Tetragonal CuMgO2 from first principles

CuMgO2 was modelled from PdNiO2 (P4/mmm; itself made from NiO by substitution) by replacing Ni by Mn, then replacing Pd by Cu, then replacing Mn by Mg.

The geometry is from PBE (VASP, 520 eV cutoff) under symmetry constraints.

Computing times, on virtual CPUs of a shared server
Method | k-points | Work | Runs | Total CPU time
PBE (VASP) | 9×9×9 | 4 cells of 8 atoms, relaxed | 24 | 1.8 h
This crystal was computed as one of a series. A total includes any relaxation, mostly from another method's geometry, and further runs for band edges, spin states, other properties or references, whose cells and meshes can differ.

The cell's proportions changed by 22% as it relaxed. A machine-learned potential finds that this structure, once disturbed, distorts and gains at least 17 meV per atom. The density of states is a broadened average over interpolated bands, and can be 20% or more from the value at the Fermi level itself.

{"space_group": "P4/mmm (No. 123)", "abc_angstrom": [3.009, 3.009, 4.221], "angles": [90, 90, 90], "sites": [["O", "1b", 0, 0, 0.5], ["O", "1c", 0.5, 0.5, 0], ["Mg", "1d", 0.5, 0.5, 0.5], ["Cu", "1a", 0, 0, 0]]}

Property | PBE
Formation energy (eV/atom) | −1.613
Volume per atom (Å³) | 9.55
Density of states within 0.4 eV of E_F (states/eV per atom) | 0.36

It has no band gap in PBE, and the states at the Fermi level are mainly Cu d and O p. The machine-learned potential SevenNet-0 has no result, as it relaxes the parent to another structure.